TbCo4B (P6/mmm)

The starting structure is Materials Project mp-1102265.

VASP relaxed the atoms and the lattice in PBE, with PBE PAW potentials (B, Co, Tb_3), a 520 eV cutoff, Gaussian smearing of 0.1 eV and 6×6×4 k-points along the computed cell's own vectors. The spins are collinear and spin–orbit coupling is left out, so no moment has an orbital part. An atom's moment is the part within a sphere round it, so the atoms' moments needn't add up to the cell's. In a test, such moments on V to Ni lay typically 0.2 to 0.4 μB from measured ordered moments. In a test, a search of spin orders like the one below ended with antiparallel spins for three in four known antiferromagnets, and with parallel ones for seven in eight ferromagnets.

Computing times, on virtual CPUs of a shared Intel Xeon server
Method | k-points | Work | Runs | Total CPU time
PBE (VASP) | 6×6×4 | 1 cell of 12 atoms, relaxed | 7 | 8 h
A total includes any relaxation, mostly from another method's geometry, and further runs for band edges, spin states, other properties or references, whose cells and meshes can differ.

The 4f electrons of Tb are frozen in the core, as in Tb³⁺, so no computed moment includes theirs. By Hund's rules the free ion has 9 μB, from spin and orbit together, and a crystal's field can lower that. The PBE formation energy is against the pure elements, each relaxed by the same method, and has no fitted corrections. In a test on known compounds, such values lay typically 0.05 eV per atom from measured enthalpies, and over 0.18 in one case of ten. It doesn't show whether the crystal is stable against other compounds.

The crystal is hexagonal, P6/mmm (No. 191), with a = 5.014 Å, c = 6.818 Å. These and the sites are of the conventional cell, and the computed one has 12 atoms.

Element | Site | Position | Spin moment in PBE, without the 4f electrons of Tb (μB)
B | 2d | 1/3, 2/3, 1/2 | −0.04
Co | 2c | 1/3, 2/3, 0 | 1.66
Co | 6i | 0, 1/2, 0.2881 | 0.81
Tb | 1a | 0, 0, 0 | −0.21
Tb | 1b | 0, 0, 1/2 | −0.21

Property | Method and value
Net spin moment of the 12-atom cell, without the 4f electrons of Tb | PBE gives 7.52 μB
Formation energy | PBE gives −0.296 eV/atom
Volume | PBE gives 12.37 Å³ per atom

In PBE the state given has parallel spins, and no gap or one of under 0.1 eV. Its spins started with sizes of 2.5 μB on Co. The crystal was first relaxed from a start with parallel spins, and two other patterns of signs were then tried at that geometry. The first state is the one given. The nearest other had antiparallel spins that cancel, and lay 21 meV per atom of Co above it. An order that wasn't tried may lie lower. The relaxation kept the symmetry of the atoms and their starting spins. Any distortions of under 0.02 Å were then averaged out.

The measured ordered moment of Tb is 7 μB (quoted by Szajek and Morkowski, 2006; it includes the orbital moment). The measured ordered moment of Co is 0.6 μB (quoted by Szajek and Morkowski, 2006; it includes the orbital moment).